Relaxed structures: ZrTeFI

The Te and I atoms of ZrTeFI were arranged in different patterns on the sites that they share. All patterns used one cell of 16 atoms with 8 of these sites, and the atoms and the lattice relaxed.

ZrTeFI (R3m), R3m order with 40% unlike pairs, relaxed in HSE06+D3 (VASP):
{"group": "R3m", "cell": {"a": 3.928, "c": 22.74}, "sites": [["F", "3a", 0, 0, 0.3368], ["I", "3a", 0, 0, 0.7589], ["Te", "3a", 0, 0, 0.5811], ["Zr", "3a", 0, 0, 0.9976]]}

ZrTeFI (R3m), R3m order with 40% unlike pairs, relaxed in rVV10 (our DFT code):
{"group": "R3m", "cell": {"a": 3.987, "c": 22.436}, "sites": [["F", "3a", 0, 0, 0.6633], ["I", "3a", 0, 0, 0.238], ["Te", "3a", 0, 0, 0.4219], ["Zr", "3a", 0, 0, 0.0024]]}

ZrTeFI (R3m), R3m order with 40% unlike pairs, relaxed in r2SCAN+D3(BJ) (our DFT code):
{"group": "R3m", "cell": {"a": 3.939, "c": 22.519}, "sites": [["F", "3a", 0, 0, 0.3367], ["I", "3a", 0, 0, 0.7603], ["Te", "3a", 0, 0, 0.5797], ["Zr", "3a", 0, 0, 0.9976]]}

ZrTeFI (Pm), relaxed in HSE06+D3 (VASP):
{"group": "Pm", "cell": {"a": 6.798, "b": 3.946, "c": 7.875, "beta": 106.06}, "sites": [["F", "1a", 0.6638, 0, 0.983], ["F", "1b", 0.1711, 0.5, 0.0054], ["I", "1a", 0.4216, 0, 0.2685], ["I", "1b", 0.7469, 0.5, 0.7204], ["Te", "1a", 0.2449, 0, 0.7384], ["Te", "1b", 0.9097, 0.5, 0.2499], ["Zr", "1a", 0.9991, 0, 0.0021], ["Zr", "1b", 0.4941, 0.5, 0.986]]}

ZrTeFI (Pm), relaxed in rVV10 (our DFT code):
{"group": "Pm", "cell": {"a": 6.896, "b": 4.005, "c": 7.785, "beta": 106.85}, "sites": [["F", "1a", 0.6637, 0, 0.9832], ["F", "1b", 0.1713, 0.5, 0.0052], ["I", "1a", 0.4259, 0, 0.2782], ["I", "1b", 0.7422, 0.5, 0.7112], ["Te", "1a", 0.24, 0, 0.7281], ["Te", "1b", 0.9153, 0.5, 0.26], ["Zr", "1a", 0.9993, 0, 0.0027], ["Zr", "1b", 0.4934, 0.5, 0.985]]}

ZrTeFI (Pm), relaxed in r2SCAN+D3(BJ) (our DFT code):
{"group": "Pm", "cell": {"a": 6.816, "b": 3.957, "c": 7.806, "beta": 106.52}, "sites": [["F", "1a", 0.171, 0, 0.005], ["F", "1b", 0.6638, 0.5, 0.9834], ["I", "1a", 0.744, 0, 0.716], ["I", "1b", 0.4241, 0.5, 0.273], ["Te", "1a", 0.9129, 0, 0.2546], ["Te", "1b", 0.2423, 0.5, 0.7336], ["Zr", "1a", 0.4939, 0, 0.9858], ["Zr", "1b", 0.9992, 0.5, 0.0022]]}

ZrTeFI (P1), relaxed in rVV10 (our DFT code):
16
Lattice="4.0156 6.9233 0.001 -8.0043 -0.0156 0.002 0.0072 4.6125 7.4525" pbc="T T T"
F -6.076 1.24 0.039
Zr -3.955 6.868 0.02
Te 2.001 5.757 1.926
Te -1.984 5.744 1.954
I -3.997 2.287 2.059
I -0.002 2.316 2.098
I -2.011 3.476 5.314
I 0.02 6.89 5.276
Te -6.004 3.47 5.416
Te -4.005 6.895 5.44
Zr -2.005 8.115 7.345
F 0.063 9.106 7.332
Zr -4.03 4.586 7.41
F -1.898 5.817 7.413
Zr -5.961 8.075 7.408
F -4.024 9.193 7.406

ZrTeFI (P1), relaxed in r2SCAN+D3(BJ) (our DFT code):
16
Lattice="3.9641 6.8417 0.0013 -7.9077 -0.0119 0.0013 0.0058 4.5593 7.4856" pbc="T T T"
F -6.002 1.229 0.037
Zr -3.911 6.791 0.017
Te -1.961 5.678 1.921
Te 1.974 5.69 1.896
I -3.949 2.264 2.031
I -0.004 2.291 2.066
I 0.018 6.813 5.338
I -1.984 3.434 5.372
Te -5.933 3.431 5.48
Te -3.959 6.82 5.504
Zr -3.981 4.535 7.443
F -1.88 5.748 7.445
Zr -5.894 7.984 7.442
Zr -1.984 8.021 7.382
F 0.06 9.002 7.366
F -3.98 9.088 7.441

ZrTeFI (R3m), R3m order with 55% unlike pairs, relaxed in HSE06+D3 (VASP):
{"group": "R3m", "cell": {"a": 7.866, "c": 22.687}, "sites": [["F", "3a", 0, 0, 0.171], ["F", "9b", 0.0016, 0.5008, 0.1637], ["I", "3a", 0, 0, 0.7402], ["I", "9b", 0.1676, 0.3352, 0.2559], ["Te", "3a", 0, 0, 0.915], ["Te", "9b", 0.0049, 0.5024, 0.7447], ["Zr", "3a", 0, 0, 0.492], ["Zr", "9b", 0.1673, 0.3346, 0.8304]]}

ZrTeFI (R3m), R3m order with 55% unlike pairs, relaxed in rVV10 (our DFT code):
{"group": "R3m", "cell": {"a": 7.983, "c": 22.351}, "sites": [["F", "3a", 0, 0, 0.6709], ["F", "9b", 0.0016, 0.5008, 0.6637], ["I", "3a", 0, 0, 0.2374], ["I", "9b", 0.1673, 0.3345, 0.7592], ["Te", "3a", 0, 0, 0.4184], ["Te", "9b", 0.0047, 0.5024, 0.2415], ["Zr", "3a", 0, 0, 0.9916], ["Zr", "9b", 0.1674, 0.3347, 0.3303]]}

ZrTeFI (R3m), R3m order with 55% unlike pairs, relaxed in r2SCAN+D3(BJ) (our DFT code):
{"group": "R3m", "cell": {"a": 7.888, "c": 22.451}, "sites": [["F", "3a", 0, 0, 0.1708], ["F", "9b", 0.0015, 0.5008, 0.1637], ["I", "3a", 0, 0, 0.7389], ["I", "9b", 0.1674, 0.3348, 0.2574], ["Te", "3a", 0, 0, 0.9166], ["Te", "9b", 0.0046, 0.5023, 0.7432], ["Zr", "3a", 0, 0, 0.492], ["Zr", "9b", 0.1673, 0.3346, 0.8304]]}
